Relaxed structures: TiCo2Pt

In TiCo2Pt, one Ti atom in 8 was replaced by Sc or Zr. All runs used one cell of 32 atoms, in which the atoms and the lattice relaxed.

Sc substituting for Ti in TiCo2Pt (P42/mmc), 1 in 8, spin-polarized, relaxed in PBEsol:
{"group": "I-4m2", "cell": {"a": 7.363, "c": 14.814}, "sites": [["Co", "8g", 0.2448, 0.2448, 0.5], ["Co", "8h", 0.2499, 0.2501, 0.75], ["Co", "8i", 0, 0.2493, 0.6249], ["Co", "8i", 0, 0.2529, 0.1288], ["Pt", "8i", 0, 0.2493, 0.3744], ["Pt", "8i", 0, 0.2535, 0.874], ["Sc", "2a", 0, 0, 0], ["Ti", "2b", 0, 0, 0.5], ["Ti", "2c", 0, 0.5, 0.25], ["Ti", "2d", 0, 0.5, 0.75], ["Ti", "4e", 0, 0, 0.2491], ["Ti", "4f", 0, 0.5, 0.0008]]}

Zr substituting for Ti in TiCo2Pt (P42/mmc), 1 in 8, spin-polarized, relaxed in PBEsol:
{"group": "I-4m2", "cell": {"a": 7.365, "c": 14.856}, "sites": [["Co", "8g", 0.2447, 0.2447, 0.5], ["Co", "8h", 0.2499, 0.2501, 0.25], ["Co", "8i", 0, 0.2491, 0.6252], ["Co", "8i", 0, 0.2531, 0.129], ["Pt", "8i", 0, 0.2492, 0.3744], ["Pt", "8i", 0, 0.255, 0.8732], ["Ti", "2b", 0, 0, 0.5], ["Ti", "2c", 0, 0.5, 0.25], ["Ti", "2d", 0, 0.5, 0.75], ["Ti", "4e", 0, 0, 0.2493], ["Ti", "4f", 0, 0.5, 0.0009], ["Zr", "2a", 0, 0, 0]]}
